Relaxed structures: GaAl2BN4

In GaAl2BN4, every Al atom was replaced by Sc, Y, In or Sb. Each began in the structure of GaAl2BN4, and the atoms and the lattice relaxed within its symmetry.

GaAl2BN4 (Pmm2), unstable to distortion according to a learned potential, relaxed in rev-vdW-DF2 (VASP):
{"group": "Pmm2", "cell": {"a": 2.993, "b": 6.949, "c": 5.277}, "sites": [["Al", "1c", 0.5, 0, 0.5424], ["Al", "1d", 0.5, 0.5, 0.4543], ["B", "1a", 0, 0, 0.0563], ["Ga", "1b", 0, 0.5, 0.9541], ["N", "1a", 0, 0, 0.3365], ["N", "1b", 0, 0.5, 0.618], ["N", "1c", 0.5, 0, 0.9085], ["N", "1d", 0.5, 0.5, 0.1297]]}

GaSc2BN4 (Pmm2), unstable to distortion according to a learned potential, relaxed in rev-vdW-DF2 (VASP):
{"group": "Pmm2", "cell": {"a": 3.04, "b": 6.255, "c": 5.884}, "sites": [["B", "1a", 0, 0, 0.1181], ["Ga", "1b", 0, 0.5, 0.8939], ["N", "1a", 0, 0, 0.3733], ["N", "1b", 0, 0.5, 0.5866], ["N", "1c", 0.5, 0, 0.9875], ["N", "1d", 0.5, 0.5, 0.0516], ["Sc", "1c", 0.5, 0, 0.6103], ["Sc", "1d", 0.5, 0.5, 0.3787]]}

GaIn2BN4 (Pmm2), unstable to distortion according to a learned potential, relaxed in rev-vdW-DF2 (VASP):
{"group": "Pmm2", "cell": {"a": 3.127, "b": 6.686, "c": 5.814}, "sites": [["B", "1a", 0, 0, 0.0933], ["Ga", "1b", 0, 0.5, 0.921], ["In", "1c", 0.5, 0, 0.5895], ["In", "1d", 0.5, 0.5, 0.4056], ["N", "1a", 0, 0, 0.34], ["N", "1b", 0, 0.5, 0.6153], ["N", "1c", 0.5, 0, 0.9654], ["N", "1d", 0.5, 0.5, 0.0697]]}

GaSc2BN4 (Pmm2), held on the lattice of GaAl2BN4, relaxed in rev-vdW-DF2 (VASP):
{"group": "Pmm2", "cell": {"a": 2.993, "b": 6.95, "c": 5.277}, "sites": [["B", "1a", 0, 0, 0.3235], ["Ga", "1b", 0, 0.5, 0.6857], ["N", "1a", 0, 0, 0.59], ["N", "1b", 0, 0.5, 0.369], ["N", "1c", 0.5, 0, 0.1979], ["N", "1d", 0.5, 0.5, 0.8348], ["Sc", "1c", 0.5, 0, 0.816], ["Sc", "1d", 0.5, 0.5, 0.1831]]}
